Relaxed structures: SnSiGe2

In SnSiGe2, one Sn atom in 8 (site 2 of 2) was replaced by Al, Nb or In. All runs used one cell of 32 atoms, in which the atoms and the lattice relaxed.

SnSiGe2 (Pmc21), relaxed in r2SCAN+rVV10:
{"group": "Pmc2_1", "cell": {"a": 4.109, "b": 8.245, "c": 11.593}, "sites": [["Ge", "2a", 0, 0.2649, 0.1182], ["Ge", "2a", 0, 0.269, 0.6312], ["Ge", "2b", 0.5, 0.0157, 0.8625], ["Ge", "2b", 0.5, 0.4902, 0.8862], ["Si", "2a", 0, 0.4985, 0.001], ["Si", "2b", 0.5, 0.2629, 0.7509], ["Sn", "2a", 0, 0.0016, 0.4994], ["Sn", "2b", 0.5, 0.2569, 0.2506]]}

SnSiGe2 (Pmc21), relaxed in r2SCANh:
{"group": "Pmc2_1", "cell": {"a": 4.107, "b": 8.241, "c": 11.633}, "sites": [["Ge", "2a", 0, 0.0153, 0.8628], ["Ge", "2a", 0, 0.4905, 0.886], ["Ge", "2b", 0.5, 0.265, 0.1184], ["Ge", "2b", 0.5, 0.2686, 0.6311], ["Si", "2a", 0, 0.2627, 0.751], ["Si", "2b", 0.5, 0.4985, 0.0011], ["Sn", "2a", 0, 0.257, 0.2504], ["Sn", "2b", 0.5, 0.0012, 0.4993]]}

Al substituting for Sn (site 2 of 2) in SnSiGe2 (Pmc21), 1 in 8, relaxed in r2SCAN:
32
Lattice="8.1441 0 0 0 -8.2367 -0.0013 -4.0721 -0.0019 -11.6684" pbc="T T T"
Si -4.049 -4.112 -11.659
Si -0.023 -4.112 -11.659
Sn -4.031 -8.22 -11.642
Sn -0.041 -8.22 -11.642
Ge -2.036 -4.137 -10.276
Ge 2.036 -4.054 -10.341
Ge 2.036 -0.127 -10.05
Ge -2.036 -0.056 -9.944
Al -2.036 -6.121 -8.794
Si -2.036 -2.187 -8.791
Si 2.036 -2.178 -8.764
Sn 2.036 -6.124 -8.724
Ge -0.01 -2.224 -7.368
Ge 4.082 -2.224 -7.368
Ge -0.116 -6.04 -7.285
Ge 4.188 -6.04 -7.285
Sn -0.005 -8.222 -5.881
Sn 4.077 -8.222 -5.881
Si -0.003 -4.153 -5.862
Si 4.075 -4.153 -5.862
Ge 2.036 -4.211 -4.521
Ge 6.108 -4.198 -4.503
Ge 2.036 -8.091 -4.247
Ge 6.108 -8.107 -4.23
Sn 2.036 -2.112 -2.953
Si 2.036 -6.066 -2.926
Si 6.108 -6.071 -2.925
Sn 6.108 -2.112 -2.918
Ge 0 -6.02 -1.52
Ge 4.072 -6.02 -1.52
Ge 0.011 -2.179 -1.357
Ge 4.061 -2.179 -1.357

Al substituting for Sn (site 2 of 2) in SnSiGe2 (Pmc21), 1 in 8, relaxed in PBEsol:
32
Lattice="8.1266 0 0 0 -8.2251 -0.0009 -4.0633 -0.0013 -11.6443" pbc="T T T"
Sn -4.019 -8.202 -11.617
Sn -0.045 -8.202 -11.617
Si -4.041 -4.106 -11.634
Si -0.022 -4.106 -11.634
Ge -2.032 -4.131 -10.26
Ge 2.032 -4.049 -10.32
Ge 2.032 -0.126 -10.027
Ge -2.032 -0.063 -9.914
Al -2.032 -6.111 -8.785
Si -2.032 -2.193 -8.771
Sn 2.032 -6.113 -8.702
Si 2.032 -2.177 -8.745
Ge -0.009 -2.224 -7.353
Ge 4.072 -2.224 -7.353
Ge -0.122 -6.03 -7.27
Ge 4.185 -6.03 -7.27
Sn -0.005 -8.214 -5.874
Sn 4.068 -8.214 -5.874
Si -0.003 -4.146 -5.846
Si 4.066 -4.146 -5.846
Ge 2.032 -4.207 -4.511
Ge 6.095 -4.193 -4.494
Ge 2.032 -8.077 -4.238
Ge 6.095 -8.095 -4.222
Sn 2.032 -2.109 -2.951
Si 2.032 -6.054 -2.916
Si 6.095 -6.061 -2.918
Sn 6.095 -2.11 -2.914
Ge -0.001 -6.009 -1.517
Ge 4.064 -6.009 -1.517
Ge 0.011 -2.172 -1.353
Ge 4.052 -2.172 -1.353

Al substituting for Sn (site 2 of 2) in SnSiGe2 (Pmc21), 1 in 8, relaxed in r2SCAN+rVV10:
32
Lattice="8.1139 0 0 0 -8.2105 -0.0013 -4.0569 -0.0018 -11.6316" pbc="T T T"
Sn -4.015 -8.191 -11.606
Sn -0.042 -8.191 -11.606
Si -4.034 -4.099 -11.622
Si -0.023 -4.099 -11.622
Ge 2.028 -4.042 -10.309
Ge -2.028 -4.125 -10.246
Ge 2.028 -0.127 -10.017
Ge -2.028 -0.059 -9.91
Al -2.028 -6.102 -8.77
Si -2.028 -2.183 -8.763
Sn 2.028 -6.104 -8.696
Si 2.028 -2.172 -8.735
Ge -0.117 -6.021 -7.261
Ge 4.174 -6.021 -7.261
Ge -0.009 -2.218 -7.344
Ge 4.066 -2.218 -7.344
Sn -0.005 -8.198 -5.865
Sn 4.062 -8.198 -5.865
Si -0.003 -4.139 -5.842
Si 4.06 -4.139 -5.842
Ge 2.028 -4.198 -4.506
Ge 6.085 -4.184 -4.488
Ge 2.028 -8.064 -4.234
Ge 6.085 -8.08 -4.217
Si 6.085 -6.051 -2.915
Si 2.028 -6.045 -2.915
Sn 2.028 -2.104 -2.946
Sn 6.085 -2.105 -2.91
Ge -0.001 -6 -1.515
Ge 4.057 -6 -1.515
Ge 0.012 -2.17 -1.353
Ge 4.045 -2.17 -1.353

Nb substituting for Sn (site 2 of 2) in SnSiGe2 (Pmc21), 1 in 8, spin-polarized, relaxed in r2SCAN:
32
Lattice="8.1518 0 0 0 -8.2867 0.0176 -4.0759 0.0247 -11.6667" pbc="T T T"
Sn -4.049 -8.207 -11.602
Sn -0.027 -8.207 -11.602
Ge -2.038 -4.164 -10.373
Ge 2.038 -4.045 -10.345
Ge 2.038 -0.096 -10.029
Ge -2.038 -0.235 -9.907
Nb -2.038 -6.234 -8.866
Si 2.038 -2.171 -8.765
Sn 2.038 -6.113 -8.706
Si -2.038 -2.335 -8.75
Ge 0.002 -2.241 -7.353
Ge 4.074 -2.241 -7.353
Ge -0.138 -6.034 -7.215
Ge 4.214 -6.034 -7.215
Sn -0.009 -8.273 -5.861
Sn 4.085 -8.273 -5.861
Si 0.003 -4.137 -5.808
Si 4.073 -4.137 -5.808
Ge 2.038 -4.212 -4.468
Ge 6.114 -4.191 -4.459
Ge 2.038 -8.13 -4.247
Ge 6.114 -8.127 -4.237
Si 2.038 -6.102 -2.918
Si 6.114 -6.103 -2.919
Sn 2.038 -2.089 -2.936
Sn 6.114 -2.065 -2.923
Ge -0.002 -6.04 -1.521
Ge 4.078 -6.04 -1.521
Ge 0.003 -2.143 -1.359
Ge 4.072 -2.143 -1.359
Si -0.002 -4.102 -0.033
Si 4.078 -4.102 -0.033

Nb substituting for Sn (site 2 of 2) in SnSiGe2 (Pmc21), 1 in 8, spin-polarized, relaxed in PBEsol (doubtful):
32
Lattice="8.145 0 0 0 -8.258 0.0367 -4.0725 0.0517 -11.5608" pbc="T T T"
Sn -4.021 -8.061 -11.393
Sn -0.052 -8.061 -11.393
Ge -2.036 -4.252 -10.348
Ge 2.036 -4.029 -10.256
Ge 2.036 -0.044 -9.888
Ge -2.036 -0.386 -9.712
Nb -2.036 -6.316 -8.867
Si 2.036 -2.16 -8.696
Si -2.036 -2.513 -8.638
Sn 2.036 -6.037 -8.53
Ge 0.008 -2.25 -7.289
Ge 4.064 -2.25 -7.289
Ge -0.251 -5.94 -7.171
Ge 4.324 -5.94 -7.171
Sn -0.035 -8.22 -5.858
Sn 4.108 -8.22 -5.858
Si -0.006 -4.1 -5.711
Si 4.078 -4.1 -5.711
Ge 2.036 -4.199 -4.412
Ge 6.109 -4.132 -4.365
Ge 2.036 -8.078 -4.272
Ge 6.109 -8.088 -4.205
Si 2.036 -6.087 -2.89
Si 6.109 -6.077 -2.888
Sn 2.036 -2.043 -2.929
Sn 6.109 -2.001 -2.833
Ge -0.002 -6.002 -1.513
Ge 4.074 -6.002 -1.513
Ge 0.033 -2.05 -1.304
Ge 4.04 -2.05 -1.304
Si -0.013 -4.062 -0.053
Si 4.086 -4.062 -0.053

Nb substituting for Sn (site 2 of 2) in SnSiGe2 (Pmc21), 1 in 8, spin-polarized, relaxed in r2SCAN+rVV10:
32
Lattice="8.1193 0 0 0 -8.2589 0.0207 -4.0597 0.0292 -11.6266" pbc="T T T"
Sn -4.029 -8.162 -11.55
Sn -0.031 -8.162 -11.55
Ge -2.03 -4.166 -10.349
Ge 2.03 -4.028 -10.311
Ge 2.03 -0.09 -9.988
Ge -2.03 -0.261 -9.86
Nb -2.03 -6.229 -8.845
Sn 2.03 -6.085 -8.67
Si -2.03 -2.357 -8.714
Si 2.03 -2.164 -8.735
Ge 0.003 -2.236 -7.325
Ge 4.057 -2.236 -7.325
Ge -0.144 -6.003 -7.19
Ge 4.204 -6.003 -7.19
Sn -0.011 -8.242 -5.849
Sn 4.07 -8.242 -5.849
Si 0.004 -4.118 -5.779
Si 4.056 -4.118 -5.779
Ge 2.03 -4.197 -4.445
Ge 6.09 -4.171 -4.436
Ge 2.03 -8.099 -4.238
Ge 6.09 -8.096 -4.225
Si 2.03 -6.082 -2.905
Si 6.09 -6.081 -2.906
Sn 2.03 -2.074 -2.927
Sn 6.09 -2.048 -2.911
Ge -0.002 -6.017 -1.514
Ge 4.062 -6.017 -1.514
Ge 0.005 -2.123 -1.35
Ge 4.055 -2.123 -1.35
Si -0.003 -4.082 -0.036
Si 4.063 -4.082 -0.036

Nb substituting for Sn (site 2 of 2) in SnSiGe2 (Pmc21), 1 in 8, spin-polarized, relaxed in r2SCANh:
32
Lattice="8.1184 0 0 0 -8.2584 0.0169 -4.0592 0.0236 -11.6726" pbc="T T T"
Sn -4.035 -8.184 -11.618
Sn -0.024 -8.184 -11.618
Ge -2.03 -4.149 -10.38
Ge 2.03 -4.03 -10.348
Ge 2.03 -0.097 -10.035
Ge -2.03 -0.235 -9.922
Nb -2.03 -6.213 -8.864
Si -2.03 -2.325 -8.756
Si 2.03 -2.165 -8.767
Sn 2.03 -6.091 -8.716
Ge 0.001 -2.23 -7.354
Ge 4.058 -2.23 -7.354
Ge -0.13 -6.013 -7.214
Ge 4.189 -6.013 -7.214
Sn -0.007 -8.244 -5.862
Sn 4.067 -8.244 -5.862
Si 0.004 -4.121 -5.81
Si 4.055 -4.121 -5.81
Ge 2.03 -4.197 -4.467
Ge 6.089 -4.178 -4.461
Ge 2.03 -8.106 -4.249
Ge 6.089 -8.101 -4.242
Si 2.03 -6.083 -2.919
Si 6.089 -6.083 -2.92
Sn 2.03 -2.083 -2.936
Sn 6.089 -2.059 -2.929
Ge -0.002 -6.021 -1.52
Ge 4.061 -6.021 -1.52
Ge 0.001 -2.138 -1.364
Ge 4.058 -2.138 -1.364
Si -0.001 -4.088 -0.032
Si 4.06 -4.088 -0.032

In substituting for Sn (site 2 of 2) in SnSiGe2 (Pmc21), 1 in 8, relaxed in r2SCAN:
32
Lattice="8.1746 0 0 0 -8.2751 -0.0006 -4.0873 -0.0008 -11.7178" pbc="T T T"
Sn -4.072 -8.271 -11.706
Sn -0.015 -8.271 -11.706
Ge -2.044 -4.075 -10.395
Ge 2.044 -4.063 -10.383
Ge -2.044 -0.138 -10.07
Ge 2.044 -0.129 -10.091
Sn 2.044 -6.151 -8.786
In -2.044 -6.149 -8.847
Si -2.044 -2.203 -8.827
Si 2.044 -2.183 -8.799
Ge -0.006 -2.237 -7.4
Ge 4.093 -2.237 -7.4
Ge -0.03 -6.075 -7.233
Ge 4.117 -6.075 -7.233
Si 0.013 -4.154 -5.864
Si 4.075 -4.154 -5.864
Sn 0.013 -0.006 -5.876
Sn 4.075 -0.006 -5.876
Ge 2.044 -4.203 -4.5
Ge 6.131 -4.223 -4.529
Ge 6.131 -8.135 -4.263
Ge 2.044 -8.147 -4.23
Sn 6.131 -2.118 -2.97
Si 2.044 -6.094 -2.933
Si 6.131 -6.099 -2.941
Sn 2.044 -2.118 -2.914
Ge -0.002 -6.05 -1.526
Ge 4.089 -6.05 -1.526
Ge -0.024 -2.187 -1.387
Ge 4.111 -2.187 -1.387
Si 0.005 -4.114 -0.015
Si 4.082 -4.114 -0.015

In substituting for Sn (site 2 of 2) in SnSiGe2 (Pmc21), 1 in 8, relaxed in PBEsol:
32
Lattice="8.1562 0 0 0 -8.2624 -0.0004 -4.0781 -0.0005 -11.691" pbc="T T T"
Sn -4.062 -8.252 -11.68
Sn -0.016 -8.252 -11.68
Ge -2.039 -4.068 -10.374
Ge 2.039 -4.058 -10.359
Ge 2.039 -0.129 -10.065
Ge -2.039 -0.135 -10.039
In -2.039 -6.135 -8.833
Sn 2.039 -6.14 -8.763
Si -2.039 -2.204 -8.805
Si 2.039 -2.184 -8.778
Ge -0.006 -2.237 -7.384
Ge 4.084 -2.237 -7.384
Ge -0.036 -6.067 -7.218
Ge 4.114 -6.067 -7.218
Sn 0.015 -0.012 -5.867
Sn 4.063 -0.012 -5.867
Si 0.013 -4.147 -5.848
Si 4.065 -4.147 -5.848
Ge 2.039 -4.197 -4.489
Ge 6.117 -4.219 -4.521
Ge 6.117 -8.119 -4.256
Ge 2.039 -8.134 -4.217
Sn 6.117 -2.114 -2.971
Si 2.039 -6.082 -2.925
Si 6.117 -6.087 -2.932
Sn 2.039 -2.117 -2.906
Ge -0.002 -6.038 -1.523
Ge 4.08 -6.038 -1.523
Ge -0.028 -2.181 -1.381
Ge 4.106 -2.181 -1.381
Si 0.004 -4.109 -0.013
Si 4.074 -4.109 -0.013

In substituting for Sn (site 2 of 2) in SnSiGe2 (Pmc21), 1 in 8, relaxed in r2SCAN+rVV10:
32
Lattice="8.1429 0 0 0 -8.2479 -0.0005 -4.0715 -0.0007 -11.6786" pbc="T T T"
Sn -4.057 -8.24 -11.668
Sn -0.015 -8.24 -11.668
Ge -2.036 -4.062 -10.362
Ge 2.036 -4.05 -10.348
Ge 2.036 -0.129 -10.056
Ge -2.036 -0.139 -10.034
In -2.036 -6.129 -8.821
Sn 2.036 -6.131 -8.757
Si -2.036 -2.199 -8.796
Si 2.036 -2.178 -8.769
Ge -0.006 -2.231 -7.376
Ge 4.078 -2.231 -7.376
Ge -0.031 -6.055 -7.209
Ge 4.102 -6.055 -7.209
Sn 0.013 -0.01 -5.859
Sn 4.058 -0.01 -5.859
Si 0.013 -4.14 -5.843
Si 4.059 -4.14 -5.843
Ge 2.036 -4.188 -4.484
Ge 6.107 -4.209 -4.514
Ge 2.036 -8.119 -4.215
Ge 6.107 -8.106 -4.25
Sn 6.107 -2.11 -2.964
Si 2.036 -6.073 -2.923
Si 6.107 -6.077 -2.93
Sn 2.036 -2.11 -2.904
Ge -0.002 -6.029 -1.521
Ge 4.074 -6.029 -1.521
Ge -0.025 -2.178 -1.381
Ge 4.097 -2.178 -1.381
Si 0.004 -4.101 -0.014
Si 4.067 -4.101 -0.014
